Relaxed structures from a DFT study of B on O's site in Y2O3 (Ia-3)

They can include metastable forms and reference structures, such as a clean host or a free molecule. Learned potentials proposed many of the starting structures, and made any amorphous part.

A periodic cell (1 B, 95 O and 64 Y atoms, charge +4, atomic moments summing to 0.4 μB), relaxed in r2SCAN:
160
Lattice="-10.6087 -10.6087 0 -10.6087 0 -10.6087 0 -10.6087 -10.6087" pbc="T T T"
O -12.106 -11.986 -20.165
O -14.868 -14.426 -19.85
O -17.291 -16.957 -19.761
Y -13.6 -15.916 -18.586
Y -12.944 -10.628 -18.603
Y -15.92 -13.276 -18.231
O -16.909 -19.696 -17.37
O -17.295 -14.912 -17.406
O -14.531 -11.675 -17.412
O -14.878 -17.411 -17.3
O -11.68 -12.106 -17.265
O -19.748 -17.43 -17.048
O -14.427 -14.558 -16.959
O -12.008 -9.215 -17.006
O -8.839 -10.12 -16.79
Y -18.406 -18.783 -16.045
Y -13.257 -18.225 -15.941
Y -15.895 -15.898 -15.935
Y -18.567 -13.625 -15.916
Y -13.314 -12.972 -15.906
B -8.004 -10.983 -15.88
Y -10.831 -10.671 -15.912
Y -15.924 -10.632 -15.923
Y -10.599 -5.315 -15.896
O -8.926 -11.825 -15.039
O -12.096 -14.547 -14.865
O -7.18 -10.124 -14.95
O -14.384 -9.267 -14.892
O -14.55 -19.799 -14.841
O -17.33 -17.404 -14.807
O -11.67 -17.426 -14.545
O -16.964 -14.468 -14.531
O -14.865 -12.129 -14.531
O -11.619 -6.851 -14.539
O -14.506 -16.921 -14.414
O -19.837 -14.912 -14.426
O -9.23 -14.847 -14.416
O -11.961 -11.704 -14.379
Y -10.636 -13.332 -13.576
Y -15.761 -18.404 -13.501
Y -12.898 -15.915 -13.251
Y -2.999 -10.622 -13.257
Y -12.922 -5.304 -13.258
Y -18.232 -15.915 -13.233
Y -13.616 -10.627 -13.248
Y -8.282 -10.674 -13.064
Y -10.607 -18.582 -12.938
Y -15.92 -13.283 -12.917
Y -5.286 -13.272 -12.94
Y -10.659 -7.893 -12.837
O -12.004 -20.173 -12.117
O -9.229 -16.959 -12.133
O -14.537 -14.894 -12.093
O -17.291 -11.673 -12.081
O -6.655 -11.623 -12.093
O -11.978 -9.571 -12.109
O -9.235 -6.343 -12.07
O -11.641 -14.41 -12
O -20.177 -12.121 -11.98
O -9.536 -12.129 -12.031
O -14.864 -9.141 -11.996
O -4.269 -9.119 -11.978
O -6.349 -6.787 -11.957
O -11.657 -3.824 -11.992
O -12.099 -17.292 -11.657
O -6.783 -14.526 -11.675
O -14.421 -12.009 -11.65
O -3.806 -11.988 -11.673
O -9.127 -9.218 -11.691
O -17.425 -14.542 -11.641
O -12.093 -6.687 -11.646
Y -7.952 -18.221 -10.659
Y -10.598 -15.92 -10.636
Y -13.258 -13.617 -10.617
Y -7.934 -12.96 -10.573
Y -18.579 -12.923 -10.621
Y -15.891 -10.621 -10.636
Y -10.633 -10.631 -10.587
Y -5.277 -10.623 -10.567
Y -13.265 -8.318 -10.609
Y -2.652 -8.294 -10.617
Y -7.959 -7.608 -10.575
Y -10.612 -5.277 -10.587
Y -5.317 -5.302 -10.59
Y -13.26 -2.997 -10.615
O -9.106 -14.551 -9.573
O -12.096 -12.009 -9.58
O -17.398 -9.227 -9.614
O -6.804 -9.247 -9.578
O -14.397 -6.678 -9.595
O -3.818 -6.684 -9.57
O -9.124 -3.903 -9.546
O -9.572 -17.409 -9.268
O -14.872 -14.415 -9.23
O -16.978 -12.095 -9.152
O -6.347 -12.121 -9.233
O -11.649 -9.147 -9.235
O -1.05 -9.115 -9.243
O -9.579 -6.801 -9.222
O -11.985 -14.894 -9.135
O -9.235 -11.678 -9.137
O -14.528 -9.579 -9.13
O -3.922 -9.562 -9.111
O -6.691 -6.349 -9.098
O -11.985 -4.247 -9.104
O -9.246 -0.972 -9.094
Y -15.878 -7.928 -8.366
Y -10.613 -13.289 -8.296
Y -5.315 -7.968 -8.293
Y -10.611 -2.652 -8.297
Y -18.18 -10.597 -8.091
Y -8.288 -15.918 -8.001
Y -12.914 -10.631 -7.977
Y -7.623 -10.623 -7.953
Y -8.325 -5.329 -7.965
Y -3.002 -5.314 -7.974
Y -0.132 -7.822 -7.71
Y -5.262 -2.735 -7.657
Y -10.614 -7.979 -7.61
O -14.588 -11.695 -6.845
O -9.248 -9.585 -6.804
O -12.001 -6.37 -6.799
O -1.39 -6.333 -6.809
O -6.687 -4.23 -6.804
O -9.561 -14.48 -6.689
O -11.674 -12.13 -6.691
O -6.352 -9.139 -6.688
O -4.243 -6.822 -6.686
O -9.59 -3.84 -6.678
O -6.801 -12.015 -6.355
O -3.813 -3.948 -6.363
O -12.147 -9.263 -6.339
O -9.123 -6.693 -6.344
O -7.088 -1.212 -6.101
Y -15.772 -10.586 -5.384
Y -13.242 -12.957 -5.308
Y -10.61 -10.631 -5.302
Y -7.96 -8.32 -5.309
Y -2.663 -7.629 -5.291
Y -10.637 -5.346 -5.315
Y -5.28 -5.349 -5.303
Y -7.959 -3.18 -5.304
O -9.121 -12.014 -4.262
O -6.789 -6.697 -4.276
O -1.484 -3.966 -4.278
O -4.269 -1.47 -3.969
O -9.567 -9.141 -3.934
O -6.326 -3.849 -3.937
O -12.004 -11.679 -3.812
O -6.673 -9.584 -3.813
O -3.904 -6.375 -3.826
Y -10.605 -13.274 -2.997
Y -5.302 -7.981 -3.008
Y -8.296 -10.624 -2.661
Y -7.59 -5.333 -2.648
O -3.92 -4.256 -1.522
O -6.332 -6.803 -1.402
O -9.123 -9.241 -1.056
Y -10.626 -10.611 -0.04
Y -5.29 -5.299 -0.024

A periodic cell (1 B, 47 O and 32 Y atoms, charge +1, atomic moments summing to 1.1 μB), relaxed in r2SCAN:
80
Lattice="0 0 -10.6087 0 10.6087 0 10.6087 0 0" pbc="T T T"
Y 7.94 2.309 -10.602
Y 0.003 5.284 -10.599
Y 2.674 8.265 -10.585
Y 0.064 10.567 -10.57
Y 5.266 10.605 -10.586
O 3.797 1.378 -9.555
O 6.839 3.899 -9.583
O 1.48 6.677 -9.561
O 9.134 9.219 -9.555
O 9.577 1.49 -9.305
O 1.06 3.807 -9.237
O 6.356 6.779 -9.232
O 4.261 9.122 -9.219
O 6.684 1.041 -9.133
O 3.952 4.261 -9.119
O 9.231 6.334 -9.109
O 1.377 9.559 -9.075
Y 5.321 2.656 -8.303
Y 10.603 7.934 -8.281
Y 2.332 5.318 -7.973
Y 8.286 10.599 -7.979
Y 7.627 5.285 -7.95
Y 2.991 10.607 -7.948
Y 0.002 2.67 -7.635
Y 5.307 7.947 -7.629
O 9.245 4.249 -6.79
O 3.957 6.34 -6.8
O 6.674 9.558 -6.805
O 1.393 1.086 -6.728
O 4.274 1.49 -6.706
O 6.371 3.799 -6.677
O 1.065 6.809 -6.687
O 9.553 9.114 -6.617
O 9.117 1.368 -6.432
O 1.508 3.952 -6.386
O 3.798 9.219 -6.37
O 6.841 6.698 -6.349
Y 0.006 0.031 -5.351
Y 2.734 2.407 -5.37
Y 8.002 2.944 -5.266
Y 0.019 5.321 -5.321
Y 5.353 5.314 -5.304
Y 2.667 7.609 -5.309
Y 7.929 8.282 -5.318
Y 5.251 10.594 -5.337
O 6.683 1.376 -4.299
O 3.863 3.958 -4.291
O 1.499 9.236 -4.281
O 9.141 6.759 -4.238
O 9.592 3.889 -3.937
O 4.277 6.795 -3.927
O 6.334 9.092 -3.941
O 3.846 1.053 -3.843
O 6.711 4.247 -3.805
O 1.399 6.343 -3.814
O 9.295 9.702 -3.509
B 9.894 0.344 -2.966
Y 5.273 2.675 -3.019
Y 0.069 7.91 -2.95
Y 7.364 0.002 -2.669
Y 3.006 5.293 -2.661
Y 8.32 5.309 -2.66
Y 2.272 10.586 -2.638
Y 0.057 2.698 -2.396
Y 5.283 7.925 -2.29
O 9.299 0.763 -1.677
O 1.39 4.291 -1.485
O 6.696 6.34 -1.496
O 3.912 9.567 -1.499
O 6.343 1.51 -1.38
O 4.268 3.81 -1.388
O 9.578 6.765 -1.367
O 1.087 9.047 -1.319
O 1.49 1.397 -1.051
O 9.158 3.826 -1.096
O 3.823 6.665 -1.032
O 6.744 9.219 -1.017
Y 2.659 3.001 -0.01
Y 5.323 5.289 -0.009
Y 7.962 7.61 -0.003

A periodic cell (1 B, 47 O and 32 Y atoms, charge +5), relaxed in r2SCAN:
80
Lattice="0 0 -10.6087 0 10.6087 0 10.6087 0 0" pbc="T T T"
Y 5.359 5.356 -10.563
Y 2.689 8.307 -10.553
Y 7.93 2.38 -10.518
Y 2.806 3.144 -10.464
Y 0.025 5.319 -10.51
Y 7.974 7.608 -10.548
Y 5.329 10.603 -10.535
Y 10.551 10.475 -10.362
O 3.723 1.361 -9.621
O 6.839 3.938 -9.53
O 1.503 6.7 -9.537
O 9.115 9.227 -9.465
O 9.594 1.506 -9.249
O 1.097 3.812 -9.18
O 6.391 6.809 -9.187
O 4.254 9.129 -9.194
O 6.694 1.071 -9.073
O 3.974 4.289 -9.067
O 9.265 6.33 -9.069
O 1.363 9.565 -9.013
Y 5.363 2.683 -8.268
Y 0.009 7.894 -8.221
Y 8.262 0.022 -7.881
Y 2.342 5.343 -7.908
Y 7.641 5.306 -7.915
Y 3.028 10.595 -7.916
Y 0.031 2.684 -7.563
Y 5.31 7.947 -7.603
O 9.257 4.254 -6.762
O 3.976 6.333 -6.77
O 6.681 9.566 -6.769
O 1.459 1.089 -6.655
O 4.316 1.506 -6.702
O 6.372 3.801 -6.651
O 1.085 6.807 -6.648
O 9.547 9.079 -6.594
O 9.188 1.343 -6.293
O 1.506 3.958 -6.299
O 6.837 6.688 -6.317
O 3.825 9.239 -6.299
Y 0.101 10.502 -5.475
Y 2.844 2.428 -5.408
Y 5.332 0.001 -5.319
Y 7.963 2.994 -5.292
Y 5.36 5.319 -5.267
Y 0.01 5.372 -5.319
Y 2.728 7.554 -5.298
Y 7.895 8.242 -5.324
O 1.526 9.144 -4.288
O 6.775 1.384 -4.224
O 3.88 3.956 -4.223
O 9.173 6.834 -4.163
O 9.594 3.897 -3.935
O 4.31 6.808 -3.879
O 6.413 9.13 -3.887
O 3.844 1.119 -3.843
O 6.738 4.272 -3.781
O 1.407 6.295 -3.737
O 9.499 9.916 -3.44
O 0.609 1.013 -3.335
Y 5.343 2.709 -2.958
Y 0.112 7.861 -2.898
B 10.133 0.335 -2.765
Y 2.517 10.349 -2.812
Y 3.073 5.318 -2.61
Y 8.278 5.39 -2.631
Y 7.423 10.605 -2.601
Y 10.558 2.987 -2.336
Y 5.352 7.916 -2.256
O 9.519 0.919 -1.662
O 3.99 9.549 -1.469
O 1.468 4.142 -1.426
O 6.73 6.367 -1.433
O 1.079 9.359 -1.356
O 6.425 1.504 -1.33
O 4.333 3.84 -1.321
O 9.641 6.805 -1.307
O 9.123 3.922 -1.047
O 3.834 6.703 -0.992
O 6.818 9.241 -0.978

A periodic cell (1 B, 95 O and 64 Y atoms, charge +5), relaxed in r2SCAN:
160
Lattice="-10.6087 -10.6087 0 -10.6087 0 -10.6087 0 -10.6087 -10.6087" pbc="T T T"
O -12.115 -11.994 -20.147
O -14.875 -14.419 -19.842
O -17.289 -16.948 -19.722
Y -13.611 -15.91 -18.568
Y -12.958 -10.611 -18.591
Y -15.954 -13.264 -18.256
Y -10.614 -7.938 -18.221
O -17.289 -14.866 -17.399
O -14.561 -11.671 -17.419
O -16.907 -19.705 -17.315
O -14.886 -17.383 -17.292
O -11.69 -12.158 -17.258
O -9.166 -9.526 -17.288
O -14.421 -14.528 -16.969
O -19.723 -17.274 -16.947
O -12.051 -9.291 -16.923
Y -18.386 -18.791 -16.062
Y -10.539 -10.728 -16.144
Y -13.35 -12.978 -15.984
Y -13.274 -18.208 -15.913
Y -15.904 -15.887 -15.908
Y -18.566 -13.593 -15.902
O -9.118 -12.086 -14.954
O -14.458 -19.822 -14.862
O -17.381 -17.254 -14.867
O -14.439 -9.249 -14.881
O -12.073 -14.407 -14.829
O -11.641 -6.768 -14.589
O -11.667 -17.366 -14.539
O -16.954 -14.398 -14.521
O -14.818 -12.112 -14.532
O -6.814 -9.486 -14.472
O -14.532 -16.934 -14.407
O -19.856 -14.901 -14.397
O -9.22 -14.903 -14.414
O -11.747 -11.32 -14.11
O -10.027 -9.619 -13.989
Y -15.895 -18.535 -13.59
Y -10.54 -13.387 -13.57
Y -8.112 -10.901 -13.482
B -11.111 -10.299 -13.432
Y -18.196 -15.879 -13.271
Y -12.914 -15.908 -13.252
Y -13.828 -10.624 -13.252
Y -2.995 -10.603 -13.257
Y -12.983 -5.236 -13.295
Y -10.697 -7.647 -12.983
Y -10.613 -18.561 -12.923
Y -15.935 -13.273 -12.89
Y -5.271 -13.302 -12.934
O -11.726 -9.72 -12.327
O -11.998 -20.162 -12.09
O -9.232 -16.958 -12.089
O -14.519 -14.852 -12.093
O -6.67 -11.703 -12.133
O -17.279 -11.638 -12.088
O -9.178 -6.48 -12.094
O -11.602 -14.398 -11.959
O -20.18 -12.101 -11.964
O -9.567 -11.867 -12.039
O -14.798 -9.106 -11.982
O -4.287 -9.117 -11.986
O -6.323 -6.757 -11.977
O -11.661 -3.843 -11.986
O -12.119 -17.276 -11.654
O -6.814 -14.531 -11.657
O -3.818 -11.992 -11.656
O -12.124 -6.714 -11.699
O -17.409 -14.528 -11.64
O -14.43 -11.982 -11.626
Y -7.964 -18.232 -10.609
Y -15.867 -15.883 -10.609
Y -10.608 -15.945 -10.585
Y -5.334 -15.896 -10.606
Y -13.27 -13.63 -10.601
Y -18.574 -12.907 -10.604
Y -7.947 -12.931 -10.594
Y -15.937 -10.613 -10.567
Y -5.295 -10.621 -10.627
Y -0.012 -10.595 -10.605
Y -2.658 -8.29 -10.615
Y -10.625 -5.268 -10.574
Y -13.272 -2.989 -10.605
Y -13.326 -8.241 -10.544
Y -7.83 -7.455 -10.506
Y -10.695 -10.77 -10.412
O -6.931 -9.252 -9.688
O -9.121 -14.523 -9.564
O -14.411 -6.671 -9.575
O -3.823 -6.683 -9.558
O -9.134 -3.934 -9.582
O -12.137 -12 -9.533
O -17.404 -9.234 -9.547
O -6.388 -12.103 -9.253
O -11.635 -9.111 -9.324
O -9.557 -17.413 -9.21
O -14.859 -14.415 -9.226
O -16.959 -12.094 -9.213
O -1.071 -9.114 -9.203
O -9.558 -6.799 -9.245
O -11.993 -14.875 -9.101
O -9.266 -11.684 -9.107
O -3.971 -9.576 -9.115
O -14.525 -9.533 -9.114
O -6.668 -6.328 -9.103
O -11.987 -4.282 -9.129
O -9.245 -1.029 -9.059
Y -5.284 -7.961 -8.29
Y -15.912 -7.926 -8.315
Y -10.616 -2.671 -8.321
Y -10.631 -13.319 -8.245
Y -8.285 -15.899 -7.969
Y -18.198 -10.629 -7.96
Y -7.641 -10.606 -7.952
Y -2.997 -5.312 -7.953
Y -12.958 -10.594 -7.899
Y -8.323 -5.291 -7.935
Y -10.611 -7.949 -7.608
Y -5.295 -2.667 -7.61
O -14.551 -11.642 -6.794
O -9.253 -9.565 -6.815
O -1.383 -6.374 -6.8
O -11.996 -6.336 -6.802
O -6.673 -4.287 -6.822
O -9.553 -14.413 -6.675
O -11.678 -12.099 -6.682
O -6.367 -9.13 -6.724
O -4.256 -6.834 -6.691
O -9.572 -3.818 -6.697
O -6.82 -11.984 -6.364
O -12.118 -9.214 -6.369
O -9.139 -6.678 -6.35
O -3.811 -3.935 -6.346
O -6.799 -1.38 -6.317
Y -7.917 -3.078 -5.35
Y -10.619 -15.855 -5.348
Y -13.27 -12.917 -5.293
Y -15.877 -10.613 -5.323
Y -10.617 -10.611 -5.293
Y -5.345 -10.604 -5.345
Y -7.974 -8.302 -5.306
Y -2.67 -7.643 -5.336
Y -10.622 -5.311 -5.318
Y -5.296 -5.323 -5.316
O -9.127 -11.992 -4.25
O -6.792 -6.696 -4.269
O -1.508 -3.918 -4.262
O -9.571 -9.112 -3.931
O -6.338 -3.834 -3.933
O -4.287 -1.477 -3.929
O -11.999 -11.652 -3.808
O -6.676 -9.575 -3.822
O -3.911 -6.37 -3.84
Y -10.614 -13.247 -2.981
Y -5.326 -7.939 -3.014
Y -8.307 -10.603 -2.645
Y -7.604 -5.338 -2.645
O -3.934 -4.27 -1.49
O -6.334 -6.812 -1.373
O -9.129 -9.23 -1.037

A periodic cell (1 B, 47 O and 32 Y atoms, charge +3), relaxed in r2SCAN:
80
Lattice="0 0 -10.6087 0 10.6087 0 10.6087 0 0" pbc="T T T"
Y 5.34 0.007 -10.57
Y 10.57 0.016 -10.6
Y 7.969 2.337 -10.587
Y 2.654 3.031 -10.584
Y 10.606 5.32 -10.591
Y 5.303 5.351 -10.584
Y 7.958 7.634 -10.608
Y 2.661 8.312 -10.587
O 3.816 1.402 -9.57
O 6.794 3.954 -9.565
O 1.496 6.711 -9.575
O 9.112 9.241 -9.559
O 9.561 1.491 -9.218
O 1.035 3.829 -9.221
O 6.358 6.827 -9.215
O 6.689 1.062 -9.092
O 3.927 4.283 -9.101
O 9.232 6.368 -9.112
O 4.232 9.141 -9.132
O 1.368 9.592 -9.144
Y 5.317 2.68 -8.302
Y 0.001 7.969 -8.298
Y 8.301 0.003 -7.976
Y 2.945 0.088 -8.042
Y 2.291 5.307 -8.005
Y 7.638 5.302 -7.965
Y 5.348 7.893 -7.653
Y 10.582 2.68 -7.641
O 1.347 1.067 -6.81
O 9.222 4.253 -6.788
O 3.937 6.351 -6.802
O 6.651 9.529 -6.838
O 4.262 1.494 -6.664
O 6.362 3.802 -6.673
O 1.018 6.753 -6.689
O 9.576 9.145 -6.665
O 9.077 1.382 -6.321
O 1.495 3.946 -6.347
O 6.802 6.667 -6.338
O 3.574 9.358 -6.081
Y 5.499 0.073 -5.401
Y 2.6 2.356 -5.377
Y 10.538 0.087 -5.325
Y 7.964 3.018 -5.304
Y 5.345 5.27 -5.316
Y 10.56 5.285 -5.306
Y 2.636 7.345 -5.32
Y 7.986 8.276 -5.304
B 3 9.972 -4.957
O 1.836 9.37 -4.471
O 6.696 1.437 -4.201
O 3.871 3.752 -4.179
O 9.128 6.69 -4.244
O 6.385 9.157 -3.966
O 1.128 1.496 -3.891
O 9.565 3.804 -3.919
O 4.269 6.707 -3.931
O 6.728 4.318 -3.794
O 1.371 6.363 -3.797
O 9.317 9.574 -3.798
Y 5.477 2.844 -2.869
Y 10.566 7.91 -2.945
Y 7.627 0 -2.619
Y 3.007 5.285 -2.6
Y 8.32 5.336 -2.619
Y 2.279 0.043 -2.481
Y 0.002 2.68 -2.291
Y 5.31 7.977 -2.344
O 9.232 1.065 -1.494
O 1.384 4.279 -1.475
O 6.681 6.37 -1.489
O 1.075 9.153 -1.453
O 3.946 9.643 -1.48
O 9.58 6.832 -1.37
O 6.36 1.497 -1.35
O 4.28 3.856 -1.334
O 3.817 6.729 -1.056
O 6.793 9.239 -1.054
O 1.483 1.41 -0.986
O 9.121 3.95 -1.034

A periodic cell (48 O and 32 Y atoms), relaxed in HSE06:
80
Lattice="0 0 -10.6087 0 10.6087 0 10.6087 0 0" pbc="T T T"
O 3.813 1.38 -9.564
O 6.796 3.925 -9.565
O 1.491 6.684 -9.565
O 9.117 9.229 -9.565
O 9.565 1.491 -9.229
O 1.044 3.813 -9.229
O 6.348 6.796 -9.229
O 4.26 9.117 -9.229
O 6.684 1.044 -9.117
O 3.924 4.26 -9.118
O 9.229 6.349 -9.117
O 1.38 9.565 -9.118
Y 5.304 2.652 -8.304
Y 0 7.956 -8.304
Y 2.999 0 -7.957
Y 8.304 0 -7.957
Y 2.305 5.304 -7.957
Y 7.609 5.305 -7.957
Y 0 2.652 -7.61
Y 5.304 7.957 -7.609
O 1.38 1.044 -6.796
O 9.229 4.26 -6.796
O 3.924 6.348 -6.796
O 6.684 9.565 -6.796
O 4.26 1.491 -6.684
O 6.348 3.813 -6.684
O 1.044 6.796 -6.684
O 9.565 9.117 -6.684
O 9.117 1.38 -6.349
O 1.491 3.924 -6.349
O 6.796 6.684 -6.349
O 3.813 9.229 -6.349
Y 0 0 -5.304
Y 5.304 0 -5.304
Y 2.652 2.305 -5.304
Y 7.957 2.999 -5.305
Y 0 5.304 -5.304
Y 5.304 5.304 -5.304
Y 2.652 7.609 -5.304
Y 7.957 8.303 -5.304
O 6.796 1.38 -4.26
O 3.813 3.924 -4.26
O 9.118 6.684 -4.26
O 1.491 9.229 -4.26
O 1.044 1.491 -3.924
O 9.565 3.813 -3.925
O 4.26 6.796 -3.925
O 6.349 9.118 -3.925
O 3.925 1.044 -3.813
O 6.684 4.26 -3.813
O 1.38 6.348 -3.813
O 9.229 9.564 -3.813
Y 5.305 2.652 -2.999
Y 0 7.957 -2.999
Y 2.305 0 -2.652
Y 7.61 0 -2.652
Y 2.999 5.304 -2.652
Y 8.303 5.304 -2.652
Y 0 2.652 -2.305
Y 5.304 7.957 -2.305
O 9.229 1.044 -1.491
O 1.38 4.26 -1.491
O 6.684 6.349 -1.491
O 3.924 9.565 -1.491
O 6.349 1.491 -1.38
O 4.26 3.813 -1.38
O 9.564 6.795 -1.38
O 1.044 9.117 -1.38
O 1.491 1.38 -1.044
O 9.117 3.924 -1.044
O 3.813 6.684 -1.044
O 6.795 9.229 -1.044
Y 0 0 0
Y 5.304 0 0
Y 7.956 2.305 0
Y 2.652 2.999 0
Y 0 5.304 0
Y 5.304 5.304 0
Y 7.957 7.61 0
Y 2.652 8.304 0

A periodic cell (1 B, 47 O and 32 Y atoms, charge +5), relaxed in HSE06:
80
Lattice="0 0 -10.6087 0 10.6087 0 10.6087 0 0" pbc="T T T"
Y 7.886 2.343 -10.554
Y 2.712 3.045 -10.567
Y 0.006 5.25 -10.554
Y 5.343 5.272 -10.607
Y 7.947 7.588 -10.583
Y 5.339 10.585 -10.555
Y 0.028 0.037 -10.492
Y 2.835 8.175 -10.458
O 3.827 1.355 -9.572
O 6.826 3.902 -9.557
O 1.501 6.651 -9.575
O 9.153 9.227 -9.576
O 9.541 1.494 -9.296
O 1.069 3.801 -9.214
O 6.359 6.776 -9.218
O 4.298 9.091 -9.16
O 1.429 9.52 -9.231
O 6.676 1.033 -9.123
O 3.962 4.259 -9.096
O 9.244 6.331 -9.109
Y 5.321 2.652 -8.293
Y 0.011 7.902 -8.325
Y 2.322 5.268 -7.97
Y 7.636 5.282 -7.951
Y 3.008 10.598 -7.972
Y 8.229 10.56 -8.02
Y 10.604 2.695 -7.651
Y 5.351 7.903 -7.609
O 9.253 4.244 -6.786
O 3.965 6.3 -6.793
O 6.66 9.527 -6.791
O 1.383 1.052 -6.749
O 4.277 1.467 -6.704
O 6.381 3.783 -6.679
O 1.084 6.787 -6.693
O 9.543 9.063 -6.67
O 9.088 1.35 -6.435
O 1.496 3.908 -6.34
O 6.826 6.659 -6.348
O 3.703 9.227 -6.261
Y 10.481 0.046 -5.568
Y 2.793 2.355 -5.43
Y 2.792 7.445 -5.4
Y 7.96 2.966 -5.313
Y 0.005 5.293 -5.348
Y 5.374 5.254 -5.295
Y 7.91 8.216 -5.349
Y 5.304 10.572 -5.316
O 6.762 1.339 -4.272
O 3.838 3.916 -4.278
O 9.093 6.669 -4.214
O 9.654 3.773 -3.946
O 4.32 6.754 -3.936
O 6.413 9.09 -3.928
O 3.827 1.086 -3.837
O 6.724 4.201 -3.817
O 1.432 6.506 -3.82
O 9.498 9.68 -3.656
O 0.625 0.803 -3.582
Y 5.327 2.664 -3.002
Y 10.5 7.693 -2.91
B 10.347 10.516 -2.746
Y 7.488 10.574 -2.657
Y 8.267 5.217 -2.632
Y 3.045 5.299 -2.644
Y 2.509 0.21 -2.375
Y 0.035 2.75 -2.283
Y 5.337 7.888 -2.302
O 0.633 9.588 -1.948
O 9.499 0.718 -1.842
O 1.394 4.299 -1.511
O 6.718 6.315 -1.485
O 6.408 1.45 -1.386
O 4.288 3.795 -1.391
O 3.859 9.48 -1.404
O 9.568 6.702 -1.329
O 9.147 3.792 -1.072
O 1.522 1.464 -0.961
O 3.867 6.647 -1.035
O 6.768 9.2 -1.041

A periodic cell (1 B, 47 O and 32 Y atoms, charge +4, net moment 1 μB), relaxed in HSE06:
80
Lattice="0 0 -10.6087 0 10.6087 0 10.6087 0 0" pbc="T T T"
Y 5.332 0.032 -10.574
Y 10.55 0.031 -10.599
Y 7.931 2.348 -10.588
Y 2.637 3.055 -10.603
Y 5.287 5.365 -10.588
Y 10.596 5.379 -10.584
Y 7.94 7.657 -10.596
Y 2.644 8.299 -10.557
O 3.793 1.418 -9.596
O 6.791 3.982 -9.567
O 1.471 6.742 -9.523
O 9.105 9.265 -9.545
O 9.547 1.518 -9.216
O 1.003 3.861 -9.231
O 6.333 6.846 -9.211
O 6.676 1.087 -9.109
O 3.897 4.308 -9.113
O 9.215 6.398 -9.1
O 4.222 9.156 -9.129
O 1.349 9.66 -9.097
Y 5.312 2.724 -8.333
Y 10.587 7.983 -8.269
Y 3.016 0.044 -8.063
Y 8.257 0.014 -7.996
Y 2.279 5.33 -7.983
Y 7.595 5.346 -7.966
Y 10.447 2.827 -7.676
Y 5.329 7.909 -7.646
O 9.188 4.307 -6.779
O 3.903 6.399 -6.775
O 6.609 9.555 -6.817
O 4.289 1.553 -6.744
O 6.347 3.842 -6.668
O 1.012 6.754 -6.657
O 9.484 9.137 -6.647
O 9.153 1.417 -6.367
O 1.444 3.824 -6.412
O 6.766 6.695 -6.343
O 1.748 0.525 -6.163
O 3.498 9.433 -6.08
Y 5.412 0.054 -5.36
Y 2.794 2.459 -5.421
Y 7.935 3.033 -5.29
Y 5.33 5.33 -5.302
Y 10.577 5.302 -5.264
Y 2.63 7.468 -5.284
Y 7.9 8.259 -5.275
B 2.582 10.274 -5.251
Y 10.369 10.563 -5.301
O 1.664 9.432 -4.415
O 3.404 0.521 -4.321
O 6.677 1.447 -4.223
O 3.884 3.844 -4.193
O 9.113 6.687 -4.241
O 9.555 3.804 -3.902
O 4.248 6.758 -3.909
O 6.334 9.17 -3.937
O 6.715 4.324 -3.794
O 1.36 6.401 -3.791
O 9.23 9.545 -3.763
Y 5.448 2.855 -2.881
Y 10.552 7.921 -2.933
Y 7.584 0.026 -2.609
Y 2.985 5.324 -2.598
Y 8.29 5.36 -2.611
Y 2.314 10.573 -2.434
Y 5.294 7.978 -2.305
Y 10.536 2.761 -2.213
O 9.201 1.098 -1.48
O 1.355 4.317 -1.457
O 6.667 6.391 -1.479
O 6.326 1.52 -1.36
O 9.546 6.846 -1.367
O 1.057 9.124 -1.393
O 3.927 9.619 -1.433
O 4.258 3.877 -1.349
O 1.456 1.432 -1.085
O 9.108 3.975 -1.015
O 3.792 6.735 -1.034
O 6.776 9.264 -1.042

A periodic cell (1 B, 47 O and 32 Y atoms, charge +3), relaxed in HSE06:
80
Lattice="0 0 -10.6087 0 10.6087 0 10.6087 0 0" pbc="T T T"
Y 7.903 2.36 -10.56
Y 0.02 5.319 -10.569
Y 5.318 5.319 -10.607
Y 2.68 8.273 -10.585
Y 5.284 10.607 -10.565
Y 0.085 10.585 -10.536
O 3.808 1.384 -9.563
O 6.827 3.93 -9.573
O 1.491 6.698 -9.558
O 9.15 9.246 -9.57
O 9.569 1.506 -9.316
O 1.067 3.815 -9.231
O 6.369 6.795 -9.233
O 4.251 9.127 -9.225
O 6.689 1.064 -9.128
O 3.946 4.267 -9.123
O 9.239 6.351 -9.116
O 1.381 9.589 -9.081
Y 5.33 2.686 -8.321
Y 0 7.93 -8.303
Y 8.28 0.001 -7.987
Y 2.333 5.326 -7.968
Y 7.63 5.308 -7.955
Y 3.022 10.606 -7.967
Y 0.007 2.687 -7.621
Y 5.301 7.947 -7.64
O 9.24 4.249 -6.791
O 3.952 6.351 -6.794
O 6.67 9.569 -6.804
O 1.437 1.099 -6.689
O 4.317 1.504 -6.727
O 6.374 3.815 -6.683
O 1.065 6.818 -6.689
O 9.536 9.087 -6.648
O 9.158 1.345 -6.392
O 1.502 3.95 -6.361
O 6.822 6.7 -6.36
O 3.809 9.239 -6.366
Y 2.847 2.427 -5.477
Y 0.068 10.524 -5.487
Y 7.894 8.258 -5.36
Y 7.98 2.969 -5.304
Y 0.013 5.341 -5.338
Y 5.349 5.328 -5.307
Y 2.684 7.607 -5.317
Y 5.277 10.593 -5.346
O 6.702 1.375 -4.268
O 3.86 3.965 -4.282
O 1.49 9.247 -4.265
O 9.142 6.784 -4.23
O 3.748 1.123 -3.875
O 9.648 3.832 -3.939
O 4.285 6.806 -3.925
O 6.364 9.11 -3.938
O 6.728 4.25 -3.82
O 1.405 6.348 -3.815
O 9.355 9.839 -3.571
B 9.971 0.349 -2.998
Y 5.287 2.704 -3.011
Y 0.088 7.871 -2.949
Y 3.035 5.328 -2.655
Y 8.31 5.327 -2.661
Y 2.345 10.538 -2.603
Y 7.342 10.595 -2.637
Y 0.036 2.82 -2.27
Y 5.304 7.913 -2.289
O 9.367 0.834 -1.837
O 1.408 4.314 -1.482
O 6.71 6.345 -1.492
O 3.936 9.567 -1.496
O 6.369 1.506 -1.372
O 4.276 3.833 -1.388
O 9.59 6.764 -1.372
O 1.07 9.105 -1.348
O 1.492 1.415 -1.131
O 9.153 3.85 -1.072
O 3.833 6.693 -1.038
O 6.752 9.223 -1.022
Y 2.682 3.014 -0.003
Y 7.971 7.614 0.001
